Relaxed structures: C8H5ClN4

Biaxial strain was applied to C8H5ClN4 in the (001) plane. Positive strain is tensile. The atoms and the rest of the lattice relaxed, so that the only stress is the imposed one.

C8H5ClN4 (P-1), relaxed in r2SCAN+D3(BJ):
{"group": "P-1", "cell": {"a": 3.69, "b": 9.887, "c": 11.263, "alpha": 101.88, "beta": 94.4, "gamma": 97.1}, "sites": [["C", "2i", 0.1779, 0.5945, 0.2497], ["C", "2i", 0.2415, 0.1209, 0.3716], ["C", "2i", 0.3126, 0.2009, 0.2007], ["C", "2i", 0.3228, 0.6889, 0.1842], ["C", "2i", 0.3945, 0.6635, 0.6252], ["C", "2i", 0.4558, 0.7361, 0.4266], ["C", "2i", 0.4641, 0.2402, 0.4401], ["C", "2i", 0.4642, 0.19, 0.7489], ["Cl", "2i", 0.2022, 0.178, 0.0451], ["H", "2i", 0.0034, 0.4979, 0.2054], ["H", "2i", 0.1202, 0.0401, 0.4143], ["H", "2i", 0.2162, 0.5683, 0.5804], ["H", "2i", 0.2722, 0.6697, 0.086], ["H", "2i", 0.3427, 0.1097, 0.7924], ["N", "2i", 0.1628, 0.1008, 0.251], ["N", "2i", 0.2412, 0.6175, 0.3708], ["N", "2i", 0.3957, 0.1655, 0.6278], ["N", "2i", 0.4672, 0.6831, 0.7458]]}

C8H5ClN4 (P-1), -0.5% biaxial strain in the (001) plane, relaxed in r2SCAN+D3(BJ):
{"group": "P-1", "cell": {"a": 3.671, "b": 9.825, "c": 11.308, "alpha": 100.86, "beta": 96.15, "gamma": 97.13}, "sites": [["C", "2i", 0.1809, 0.5921, 0.2477], ["C", "2i", 0.2461, 0.1196, 0.3729], ["C", "2i", 0.3254, 0.1989, 0.2021], ["C", "2i", 0.3272, 0.6872, 0.1827], ["C", "2i", 0.387, 0.6634, 0.623], ["C", "2i", 0.4559, 0.7355, 0.4248], ["C", "2i", 0.4602, 0.1905, 0.7503], ["C", "2i", 0.4678, 0.2399, 0.4419], ["Cl", "2i", 0.2229, 0.1752, 0.0462], ["H", "2i", 0.0068, 0.4946, 0.2032], ["H", "2i", 0.1216, 0.0385, 0.4152], ["H", "2i", 0.2093, 0.5674, 0.5777], ["H", "2i", 0.2777, 0.6679, 0.0846], ["H", "2i", 0.337, 0.1096, 0.7934], ["N", "2i", 0.1713, 0.0985, 0.2522], ["N", "2i", 0.2425, 0.6156, 0.3686], ["N", "2i", 0.3932, 0.1655, 0.6294], ["N", "2i", 0.455, 0.6839, 0.7437]]}

C8H5ClN4 (P-1), -0.5% biaxial strain in the (001) plane, relaxed in rVV10:
{"group": "P-1", "cell": {"a": 3.678, "b": 9.772, "c": 11.322, "alpha": 100.1, "beta": 97.57, "gamma": 97.1}, "sites": [["C", "2i", 0.1761, 0.59, 0.2442], ["C", "2i", 0.2444, 0.1182, 0.3729], ["C", "2i", 0.324, 0.6862, 0.1791], ["C", "2i", 0.3258, 0.1978, 0.2005], ["C", "2i", 0.3835, 0.6628, 0.6227], ["C", "2i", 0.4546, 0.7352, 0.4232], ["C", "2i", 0.4613, 0.1902, 0.7535], ["C", "2i", 0.4688, 0.2398, 0.4425], ["Cl", "2i", 0.2229, 0.1735, 0.0426], ["H", "2i", 0.0006, 0.5084, 0.8007], ["H", "2i", 0.1171, 0.0364, 0.4152], ["H", "2i", 0.2034, 0.5658, 0.5771], ["H", "2i", 0.2733, 0.6668, 0.0803], ["H", "2i", 0.3371, 0.1084, 0.7968], ["N", "2i", 0.1689, 0.0966, 0.2509], ["N", "2i", 0.2385, 0.6137, 0.3662], ["N", "2i", 0.3927, 0.1647, 0.6314], ["N", "2i", 0.4512, 0.6838, 0.7446]]}

C8H5ClN4 (P-1), +0.5% biaxial strain in the (001) plane, relaxed in r2SCAN+D3(BJ):
{"group": "P-1", "cell": {"a": 3.709, "b": 9.924, "c": 11.228, "alpha": 102.55, "beta": 93.45, "gamma": 97.13}, "sites": [["C", "2i", 0.177, 0.5951, 0.251], ["C", "2i", 0.2398, 0.1214, 0.3704], ["C", "2i", 0.3054, 0.201, 0.1991], ["C", "2i", 0.3216, 0.6889, 0.1853], ["C", "2i", 0.399, 0.6637, 0.6271], ["C", "2i", 0.4552, 0.7364, 0.4281], ["C", "2i", 0.4624, 0.2402, 0.4385], ["C", "2i", 0.4662, 0.1902, 0.7478], ["Cl", "2i", 0.191, 0.179, 0.0438], ["H", "2i", 0.0027, 0.499, 0.2067], ["H", "2i", 0.1214, 0.0408, 0.4135], ["H", "2i", 0.2204, 0.569, 0.5823], ["H", "2i", 0.2711, 0.6697, 0.0868], ["H", "2i", 0.3458, 0.1101, 0.7914], ["N", "2i", 0.1583, 0.1011, 0.2498], ["N", "2i", 0.2411, 0.6181, 0.3723], ["N", "2i", 0.397, 0.1656, 0.6265], ["N", "2i", 0.4749, 0.6833, 0.7477]]}

C8H5ClN4 (P-1), +0.5% biaxial strain in the (001) plane, relaxed in rVV10:
{"group": "P-1", "cell": {"a": 3.715, "b": 9.869, "c": 11.278, "alpha": 101.1, "beta": 96.69, "gamma": 97.09}, "sites": [["C", "2i", 0.1769, 0.5906, 0.2446], ["C", "2i", 0.243, 0.1192, 0.3706], ["C", "2i", 0.3193, 0.1977, 0.1978], ["C", "2i", 0.3238, 0.6856, 0.1795], ["C", "2i", 0.3869, 0.6642, 0.6247], ["C", "2i", 0.4543, 0.7352, 0.4247], ["C", "2i", 0.4634, 0.1916, 0.7524], ["C", "2i", 0.4676, 0.2397, 0.4406], ["Cl", "2i", 0.2108, 0.174, 0.0397], ["H", "2i", 0.0016, 0.4929, 0.1992], ["H", "2i", 0.1185, 0.0384, 0.4133], ["H", "2i", 0.2066, 0.5682, 0.5788], ["H", "2i", 0.2738, 0.6659, 0.0803], ["H", "2i", 0.3411, 0.1107, 0.7957], ["N", "2i", 0.1653, 0.0975, 0.2483], ["N", "2i", 0.2393, 0.6146, 0.3672], ["N", "2i", 0.3948, 0.1658, 0.6298], ["N", "2i", 0.4575, 0.6851, 0.747]]}

C8H5ClN4 (P-1), +1% biaxial strain in the (001) plane, relaxed in r2SCAN+D3(BJ):
{"group": "P-1", "cell": {"a": 3.728, "b": 9.973, "c": 11.214, "alpha": 102.8, "beta": 93.26, "gamma": 97.13}, "sites": [["C", "2i", 0.176, 0.5958, 0.2504], ["C", "2i", 0.2386, 0.1222, 0.3707], ["C", "2i", 0.3025, 0.2015, 0.1994], ["C", "2i", 0.3186, 0.6893, 0.1846], ["C", "2i", 0.4025, 0.6638, 0.6266], ["C", "2i", 0.4553, 0.7364, 0.4276], ["C", "2i", 0.4607, 0.2405, 0.4389], ["C", "2i", 0.4696, 0.1904, 0.7484], ["Cl", "2i", 0.1882, 0.1791, 0.044], ["H", "2i", 0.002, 0.5001, 0.206], ["H", "2i", 0.1211, 0.042, 0.4138], ["H", "2i", 0.225, 0.5694, 0.5817], ["H", "2i", 0.2666, 0.6703, 0.0861], ["H", "2i", 0.3509, 0.1106, 0.792], ["N", "2i", 0.1565, 0.1021, 0.2501], ["N", "2i", 0.2415, 0.6187, 0.3718], ["N", "2i", 0.3986, 0.166, 0.627], ["N", "2i", 0.479, 0.6832, 0.7474]]}

C8H5ClN4 (P-1), +1% biaxial strain in the (001) plane, relaxed in rVV10:
{"group": "P-1", "cell": {"a": 3.732, "b": 9.918, "c": 11.222, "alpha": 102.43, "beta": 94.86, "gamma": 97.08}, "sites": [["C", "2i", 0.1741, 0.5909, 0.2458], ["C", "2i", 0.2426, 0.1192, 0.3691], ["C", "2i", 0.3093, 0.1979, 0.1959], ["C", "2i", 0.3203, 0.6848, 0.1802], ["C", "2i", 0.3922, 0.6647, 0.627], ["C", "2i", 0.4525, 0.7354, 0.4262], ["C", "2i", 0.4664, 0.2395, 0.4387], ["C", "2i", 0.467, 0.1927, 0.7517], ["Cl", "2i", 0.1922, 0.1751, 0.0383], ["H", "2i", 0.0013, 0.5063, 0.7995], ["H", "2i", 0.1229, 0.0385, 0.4122], ["H", "2i", 0.2115, 0.5692, 0.5813], ["H", "2i", 0.2702, 0.6646, 0.0805], ["H", "2i", 0.3461, 0.1125, 0.7954], ["N", "2i", 0.1605, 0.0977, 0.2467], ["N", "2i", 0.237, 0.6155, 0.3689], ["N", "2i", 0.3977, 0.1664, 0.6287], ["N", "2i", 0.4676, 0.6854, 0.7494]]}

C8H5ClN4 (P-1), +1% biaxial strain in the (001) plane, other dimensions held, relaxed in r2SCAN+D3(BJ):
{"group": "P-1", "cell": {"a": 3.727, "b": 9.975, "c": 11.278, "alpha": 101.75, "beta": 95.02, "gamma": 97.15}, "sites": [["C", "2i", 0.1776, 0.5953, 0.2498], ["C", "2i", 0.2429, 0.1219, 0.371], ["C", "2i", 0.3119, 0.2005, 0.2], ["C", "2i", 0.3205, 0.689, 0.1847], ["C", "2i", 0.3957, 0.6644, 0.6256], ["C", "2i", 0.4548, 0.7361, 0.427], ["C", "2i", 0.4644, 0.2403, 0.4396], ["C", "2i", 0.4677, 0.1907, 0.7482], ["Cl", "2i", 0.2017, 0.1776, 0.0444], ["H", "2i", 0.0044, 0.4994, 0.2053], ["H", "2i", 0.1237, 0.0419, 0.4138], ["H", "2i", 0.2182, 0.57, 0.5805], ["H", "2i", 0.269, 0.6701, 0.0865], ["H", "2i", 0.348, 0.111, 0.7916], ["N", "2i", 0.1634, 0.1014, 0.2504], ["N", "2i", 0.2421, 0.6181, 0.3709], ["N", "2i", 0.3979, 0.1663, 0.6272], ["N", "2i", 0.4693, 0.6842, 0.7463]]}

C8H5ClN4 (P-1), +1% biaxial strain in the (001) plane, other dimensions held, relaxed in rVV10:
{"group": "P-1", "cell": {"a": 3.734, "b": 9.92, "c": 11.281, "alpha": 101.46, "beta": 95.78, "gamma": 97.1}, "sites": [["C", "2i", 0.1763, 0.5931, 0.2479], ["C", "2i", 0.2409, 0.1199, 0.3692], ["C", "2i", 0.3117, 0.1988, 0.1965], ["C", "2i", 0.3221, 0.6876, 0.1827], ["C", "2i", 0.3923, 0.6645, 0.6272], ["C", "2i", 0.4549, 0.7361, 0.4273], ["C", "2i", 0.4647, 0.1906, 0.7497], ["C", "2i", 0.4649, 0.2396, 0.4383], ["Cl", "2i", 0.1995, 0.1756, 0.039], ["H", "2i", 0.001, 0.4963, 0.2028], ["H", "2i", 0.1193, 0.0393, 0.4122], ["H", "2i", 0.212, 0.5693, 0.5817], ["H", "2i", 0.2715, 0.6683, 0.0836], ["H", "2i", 0.3434, 0.1101, 0.7932], ["N", "2i", 0.1608, 0.0988, 0.2473], ["N", "2i", 0.2398, 0.6165, 0.3702], ["N", "2i", 0.3953, 0.1653, 0.6274], ["N", "2i", 0.4658, 0.6848, 0.7492]]}
